Relaxed structures: Mo2SeTe3

Biaxial strain was applied to Mo2SeTe3 in the (0001) plane. Positive strain is tensile. The atoms and the rest of the lattice relaxed, so that the only stress is the imposed one.

Mo2SeTe3 (P3m1), -1.2% biaxial strain in the (0001) plane, relaxed in rev-vdW-DF2 (VASP):
{"group": "P3m1", "cell": {"a": 3.434, "c": 13.877}, "sites": [["Mo", "1b", "1/3", "2/3", 0.2454], ["Mo", "1c", "2/3", "1/3", 0.7607], ["Se", "1b", "1/3", "2/3", 0.8772], ["Te", "1b", "1/3", "2/3", 0.6261], ["Te", "1c", "2/3", "1/3", 0.1116], ["Te", "1c", "2/3", "1/3", 0.3789]]}

Mo2SeTe3 (P3m1), +1.2% biaxial strain in the (0001) plane, relaxed in rev-vdW-DF2 (VASP):
{"group": "P3m1", "cell": {"a": 3.517, "c": 13.711}, "sites": [["Mo", "1b", "1/3", "2/3", 0.2454], ["Mo", "1c", "2/3", "1/3", 0.7607], ["Se", "1b", "1/3", "2/3", 0.8767], ["Te", "1b", "1/3", "2/3", 0.6267], ["Te", "1c", "2/3", "1/3", 0.1124], ["Te", "1c", "2/3", "1/3", 0.3781]]}

Mo2SeTe3 (P3m1), +2.4% biaxial strain in the (0001) plane, relaxed in rev-vdW-DF2 (VASP):
{"group": "P3m1", "cell": {"a": 3.559, "c": 13.63}, "sites": [["Mo", "1b", "1/3", "2/3", 0.2455], ["Mo", "1c", "2/3", "1/3", 0.7606], ["Se", "1b", "1/3", "2/3", 0.8764], ["Te", "1b", "1/3", "2/3", 0.627], ["Te", "1c", "2/3", "1/3", 0.1128], ["Te", "1c", "2/3", "1/3", 0.3778]]}

Mo2SeTe3 (P3m1), +2.4% biaxial strain in the (0001) plane, other dimensions held, relaxed in rev-vdW-DF2 (VASP):
{"group": "P3m1", "cell": {"a": 3.559, "c": 13.79}, "sites": [["Mo", "1b", "1/3", "2/3", 0.2453], ["Mo", "1c", "2/3", "1/3", 0.7607], ["Se", "1b", "1/3", "2/3", 0.8752], ["Te", "1b", "1/3", "2/3", 0.6284], ["Te", "1c", "2/3", "1/3", 0.114], ["Te", "1c", "2/3", "1/3", 0.3763]]}
